Trigonal K4MoPtF12 from first principles

This crystal was modelled from K4MnPtF12 (R-3m; itself made from Cs2MnF6 by substitution) by replacing Mn by Mo.

Quantum ESPRESSO relaxed the cell in PBE, with GBRV 1.5 ultrasoft PBE pseudopotentials, cutoffs of 45 Ry for the orbitals and 360 Ry for the density, and Gaussian smearing of 0.02 eV. That geometry also served for the hybrid HSE06 (our DFT code) and PBE+U (our DFT code; an effective U of 3 eV on Cr d and 3.9 eV on Mn d and 4 eV on Mo d (orthogonalised atomic orbitals)).

Computing times, on virtual CPUs of a shared Intel Xeon (Granite Rapids) server
Method | k-points | One run
PBE (Quantum ESPRESSO) | 6×6×6 | not given
PBE+U (our DFT code) | 6×6×6 | 3 min on 2 CPUs
r2SCAN (our DFT code) | 6×6×6 | 2.5 min on 4 CPUs
HSE06 (our DFT code) | 3×3×3 | 4.1 min on 4 CPUs
One run is the wall time to compute the 18-atom cell from scratch, at fixed geometry with those k-points, plus any analysis of its bands, orbitals and charges, which differs between methods.

A machine-learned potential finds that this structure, once disturbed, distorts and gains at least 15 meV per atom. Spin-orbit coupling is left out of the properties listed below, though the crystal holds Pt. The spins were started parallel, and another order may lie lower.

data_K4MoPtF12
_symmetry_space_group_name_H-M 'R-3m'
_symmetry_Int_Tables_number 166
_cell_length_a 6.007
_cell_length_b 6.007
_cell_length_c 30.06
_cell_angle_alpha 90
_cell_angle_beta 90
_cell_angle_gamma 120
loop_
_atom_site_label
_atom_site_fract_x
_atom_site_fract_y
_atom_site_fract_z
F1 0.0253 0.5126 0.1288
F2 0.3032 0.1516 0.0392
K1 0 0 0.3779
K2 0 0 0.1255
Mo1 0 0 0
Pt1 0 0 0.5

Property | PBE | HSE06 | PBE+U
Band gap (eV) | 0.12 | 2.27 | 1.93
Formation energy (eV/atom) | −2.409 | n/a | n/a
Spin moment per atom (μB) | 0.11 | 0.11 | 0.11
Volume per atom (Å³) | 17.40 | n/a | n/a

The PBE gap is so narrow that the bands may be crossed or inverted. In our DFT code, PBE gives a band gap of 0.00 eV.

At 0 K, the machine-learned potential PET-OMat-S finds it unstable, with imaginary vibration at the zone centre (down to 61i cm⁻¹).